Relaxed structures: FeCoNi2

One point defect at a time was put into FeCoNi2: Co vacancy; Fe-on-Co antisite. The perfect cell has 32 atoms. Its lattice was held, and the atoms relaxed.

FeCoNi2 (P4/mmm), spin-polarized, relaxed in PBEsol:
{"group": "P4/mmm", "cell": {"a": 3.451, "c": 3.552}, "sites": [["Co", "1c", 0.5, 0.5, 0], ["Fe", "1a", 0, 0, 0], ["Ni", "2e", 0, 0.5, 0.5]]}

A neutral Co vacancy in FeCoNi2 (P4/mmm), 32-atom cell, spin-polarized, relaxed in PBEsol:
{"group": "I4/mmm", "cell": {"a": 9.761, "c": 7.105}, "sites": [["Co", "2b", 0, 0, 0.5], ["Co", "4c", 0, 0.5, 0], ["Co", "8h", 0.2489, 0.2489, 0], ["Fe", "8i", 0, 0.2445, 0], ["Fe", "8j", 0, 0.2502, 0.5], ["Ni", "16k", 0.1249, 0.3751, 0.25], ["Ni", "16m", 0.1248, 0.1248, 0.2514]]}

A neutral Fe-on-Co antisite in FeCoNi2 (P4/mmm), 32-atom cell, spin-polarized, relaxed in PBEsol:
{"group": "I4/mmm", "cell": {"a": 9.761, "c": 7.105}, "sites": [["Co", "2b", 0, 0, 0.5], ["Co", "4c", 0, 0.5, 0], ["Co", "8h", 0.2494, 0.2494, 0], ["Fe", "2a", 0, 0, 0], ["Fe", "8i", 0, 0.2524, 0], ["Fe", "8j", 0, 0.2497, 0.5], ["Ni", "16k", 0.125, 0.375, 0.25], ["Ni", "16m", 0.1255, 0.1255, 0.2497]]}
